Relaxed structures: Mn3Ir

Films of Mn3Ir were cut with (0001) or (10-10) faces. Each has the bulk's composition, and bare surfaces. The in-plane lattice was held at the bulk's, and all atoms relaxed.

The (0001) surface of Mn3Ir (P63/mmc), 8.0 Å film, relaxed in PBEsol (Quantum ESPRESSO) (doubtful):
16
Lattice="5.1062 0 0 -2.5531 4.4221 0 0 0 18.9903" pbc="T T F"
Ir 2.553 1.474 6.503
Mn 0 1.41 6.592
Mn -1.332 3.717 6.592
Mn 1.332 3.717 6.592
Mn 1.189 0.687 8.433
Mn 3.917 0.687 8.433
Mn 2.553 3.049 8.433
Ir 0 2.948 8.529
Ir 2.553 1.474 10.461
Mn 0 1.373 10.557
Mn -1.364 3.735 10.557
Mn 1.364 3.735 10.557
Mn 1.221 0.705 12.398
Mn 3.885 0.705 12.398
Mn 2.553 3.012 12.398
Ir 0 2.948 12.487
